Relaxed structures: ZnS

The amount of Cl in strained ZnS was varied, by putting it in place of one S atom (site 2 of 2) in cells of 32 and 8 atoms. In each cell the atoms and the lattice normal to the strained plane relaxed.

Cl substituting for S (site 2 of 2) in ZnS (P63mc), under +2.4% of biaxial strain in the (0001) plane, 6.25% Cl, relaxed in PBE (VASP):
{"group": "P3m1", "cell": {"a": 7.881, "c": 12.551}, "sites": [["Cl", "1a", 0, 0, 0.3118], ["S", "1a", 0, 0, 0.8112], ["S", "1b", "1/3", "2/3", 0.0591], ["S", "1c", "2/3", "1/3", 0.5617], ["S", "3d", 0.0027, 0.5014, 0.3126], ["S", "3d", 0.1679, 0.3359, 0.5614], ["S", "3d", 0.3339, 0.1669, 0.0597], ["S", "3d", 0.5002, 0.0004, 0.8108], ["Zn", "1a", 0, 0, 0.0004], ["Zn", "1a", 0, 0, 0.5241], ["Zn", "1b", "1/3", "2/3", 0.2466], ["Zn", "1c", "2/3", "1/3", 0.7518], ["Zn", "3d", 0.0006, 0.5003, 0.9989], ["Zn", "3d", 0.1673, 0.3345, 0.7522], ["Zn", "3d", 0.3594, 0.1797, 0.2456], ["Zn", "3d", 0.5013, 0.0026, 0.5031]]}

Cl substituting for S (site 2 of 2) in ZnS (P63mc), under +2.4% of biaxial strain in the (0001) plane, 25% Cl, spin-polarized, relaxed in PBE (VASP):
8
Lattice="-1.9703 -3.4127 0 -1.9703 3.4127 0 0 0 -13.3712" pbc="T T T"
Zn 0 0 -13.169
S 0 0 -10.783
Zn -1.97 1.138 -10.063
S -1.97 1.138 -7.667
Zn 0 0 -6.995
Cl 0 0 -4.604
Zn -1.97 -1.138 -3.019
S -1.97 -1.138 -0.529
